Relaxed structures: Ti2CN

In Ti2CN, every Ti atom was replaced by Zr or Nb. Each began in the structure of Ti2CN, and the atoms and the lattice relaxed within its symmetry.

Ti2CN (I41/amd), relaxed in PBEsol (our DFT code):
{"group": "I4_1/amd", "origin": 2, "cell": {"a": 4.243, "c": 8.512}, "sites": [["C", "4b", 0, 0.25, 0.375], ["N", "4a", 0, 0.25, 0.875], ["Ti", "8e", 0, 0.25, 0.1264]]}

Ti2CN (I41/amd), relaxed in rVV10 (VASP):
{"group": "I4_1/amd", "origin": 2, "cell": {"a": 4.31, "c": 8.658}, "sites": [["C", "4b", 0, 0.25, 0.375], ["N", "4a", 0, 0.25, 0.875], ["Ti", "8e", 0, 0.25, 0.1276]]}

Ti2CN (I41/amd), relaxed in r2SCAN+SOC (our DFT code):
{"group": "I4_1/amd", "origin": 2, "cell": {"a": 4.272, "c": 8.579}, "sites": [["C", "4b", 0, 0.25, 0.375], ["N", "4a", 0, 0.25, 0.875], ["Ti", "8e", 0, 0.25, 0.1275]]}

Ti2CN (I41/amd), relaxed in HSE06 (our DFT code):
{"group": "I4_1/amd", "origin": 2, "cell": {"a": 4.244, "c": 8.548}, "sites": [["C", "4b", 0, 0.25, 0.375], ["N", "4a", 0, 0.25, 0.875], ["Ti", "8e", 0, 0.25, 0.1286]]}

Ti2CN (I41/amd), relaxed in HISS (our DFT code):
{"group": "I4_1/amd", "origin": 2, "cell": {"a": 4.228, "c": 8.527}, "sites": [["C", "4b", 0, 0.25, 0.375], ["N", "4a", 0, 0.25, 0.875], ["Ti", "8e", 0, 0.25, 0.1292]]}

Zr2CN (I41/amd), relaxed in r2SCAN (our DFT code):
{"group": "I4_1/amd", "origin": 2, "cell": {"a": 4.643, "c": 9.326}, "sites": [["C", "4b", 0, 0.25, 0.375], ["N", "4a", 0, 0.25, 0.875], ["Zr", "8e", 0, 0.25, 0.1272]]}

Zr2CN (I41/amd), relaxed in PBEsol (our DFT code):
{"group": "I4_1/amd", "origin": 2, "cell": {"a": 4.607, "c": 9.249}, "sites": [["C", "4b", 0, 0.25, 0.375], ["N", "4a", 0, 0.25, 0.875], ["Zr", "8e", 0, 0.25, 0.1263]]}

Zr2CN (I41/amd), relaxed in rVV10 (VASP):
{"group": "I4_1/amd", "origin": 2, "cell": {"a": 4.68, "c": 9.403}, "sites": [["C", "4b", 0, 0.25, 0.375], ["N", "4a", 0, 0.25, 0.875], ["Zr", "8e", 0, 0.25, 0.1273]]}

Zr2CN (I41/amd), relaxed in r2SCAN+SOC (our DFT code):
{"group": "I4_1/amd", "origin": 2, "cell": {"a": 4.643, "c": 9.326}, "sites": [["C", "4b", 0, 0.25, 0.375], ["N", "4a", 0, 0.25, 0.875], ["Zr", "8e", 0, 0.25, 0.1272]]}

Zr2CN (I41/amd), relaxed in HSE06 (our DFT code):
{"group": "I4_1/amd", "origin": 2, "cell": {"a": 4.619, "c": 9.288}, "sites": [["C", "4b", 0, 0.25, 0.375], ["N", "4a", 0, 0.25, 0.875], ["Zr", "8e", 0, 0.25, 0.1274]]}

Zr2CN (I41/amd), relaxed in HISS (our DFT code):
{"group": "I4_1/amd", "origin": 2, "cell": {"a": 4.613, "c": 9.273}, "sites": [["C", "4b", 0, 0.25, 0.375], ["N", "4a", 0, 0.25, 0.875], ["Zr", "8e", 0, 0.25, 0.1277]]}

Nb2CN (I41/amd), relaxed in r2SCAN (our DFT code):
{"group": "I4_1/amd", "origin": 2, "cell": {"a": 4.446, "c": 8.927}, "sites": [["C", "4b", 0, 0.25, 0.375], ["N", "4a", 0, 0.25, 0.875], ["Nb", "8e", 0, 0.25, 0.1329]]}

Nb2CN (I41/amd), relaxed in PBEsol (our DFT code):
{"group": "I4_1/amd", "origin": 2, "cell": {"a": 4.415, "c": 8.854}, "sites": [["C", "4b", 0, 0.25, 0.375], ["N", "4a", 0, 0.25, 0.875], ["Nb", "8e", 0, 0.25, 0.1307]]}

Nb2CN (I41/amd), relaxed in HSE06 (our DFT code):
{"group": "I4_1/amd", "origin": 2, "cell": {"a": 4.417, "c": 8.865}, "sites": [["C", "4b", 0, 0.25, 0.375], ["N", "4a", 0, 0.25, 0.875], ["Nb", "8e", 0, 0.25, 0.1329]]}

Nb2CN (I41/amd), relaxed in HISS (our DFT code):
{"group": "I4_1/amd", "origin": 2, "cell": {"a": 4.405, "c": 8.848}, "sites": [["C", "4b", 0, 0.25, 0.375], ["N", "4a", 0, 0.25, 0.875], ["Nb", "8e", 0, 0.25, 0.1341]]}

Zr2CN (I41/amd), held on the lattice of Ti2CN, relaxed in r2SCAN (our DFT code):
{"group": "I4_1/amd", "origin": 2, "cell": {"a": 4.272, "c": 8.579}, "sites": [["C", "4b", 0, 0.25, 0.375], ["N", "4a", 0, 0.25, 0.875], ["Zr", "8e", 0, 0.25, 0.1247]]}

Zr2CN (I41/amd), held on the lattice of Ti2CN, relaxed in PBEsol (our DFT code):
{"group": "I4_1/amd", "origin": 2, "cell": {"a": 4.243, "c": 8.512}, "sites": [["C", "4b", 0, 0.25, 0.375], ["N", "4a", 0, 0.25, 0.875], ["Zr", "8e", 0, 0.25, 0.1241]]}

Zr2CN (I41/amd), held on the lattice of Ti2CN, relaxed in HSE06 (our DFT code):
{"group": "I4_1/amd", "origin": 2, "cell": {"a": 4.244, "c": 8.548}, "sites": [["C", "4b", 0, 0.25, 0.375], ["N", "4a", 0, 0.25, 0.875], ["Zr", "8e", 0, 0.25, 0.125]]}

Zr2CN (I41/amd), held on the lattice of Ti2CN, relaxed in HISS (our DFT code):
{"group": "I4_1/amd", "origin": 2, "cell": {"a": 4.228, "c": 8.527}, "sites": [["C", "4b", 0, 0.25, 0.375], ["N", "4a", 0, 0.25, 0.875], ["Zr", "8e", 0, 0.25, 0.1253]]}
